Relaxed structures: PtO2

Sheets with different numbers of (0001) layers were taken from layered PtO2, stacked as in the bulk. Each sheet stands free in vacuum, and its atoms and in-plane lattice relaxed.

A sheet of PtO2 (P-3m1), 1 layer, relaxed in PBE+D3(BJ) (VASP):
3
Lattice="3.1393 0 0 -1.5696 2.7187 0 0 0 14.8768" pbc="T T F"
O 1.57 0.906 6.486
Pt 0 0 7.438
O 0 1.812 8.39

A sheet of PtO2 (P-3m1), 2 layers, relaxed in PBE+D3(BJ) (VASP):
6
Lattice="3.1415 0 0 -1.5708 2.7206 0 0 0 19.0219" pbc="T T F"
O 1.571 0.907 6.45
Pt 0 0 7.401
O 0 1.814 8.344
O 1.571 0.907 10.677
Pt 0 0 11.621
O 0 1.814 12.572

A sheet of PtO2 (P-3m1), 3 layers, relaxed in PBE+D3(BJ) (VASP):
9
Lattice="3.1427 0 0 -1.5713 2.7216 0 0 0 23.167" pbc="T T F"
O 1.571 0.907 6.427
Pt 0 0 7.376
O 0 1.814 8.319
O 1.571 0.907 10.641
Pt 0 0 11.584
O 0 1.814 12.526
O 1.571 0.907 14.848
Pt 0 0 15.791
O 0 1.814 16.74

A sheet of PtO2 (P-3m1), 5 layers, relaxed in PBE+D3(BJ) (VASP):
15
Lattice="3.1436 0 0 -1.5718 2.7224 0 0 0 31.4572" pbc="T T F"
O 1.572 0.907 6.381
Pt 0 0 7.33
O 0 1.815 8.272
O 1.572 0.907 10.593
Pt 0 0 11.535
O 0 1.815 12.477
O 1.572 0.907 14.787
Pt 0 0 15.729
O 0 1.815 16.67
O 1.572 0.907 18.981
Pt 0 0 19.922
O 0 1.815 20.864
O 1.572 0.907 23.185
Pt 0 0 24.127
O 0 1.815 25.076
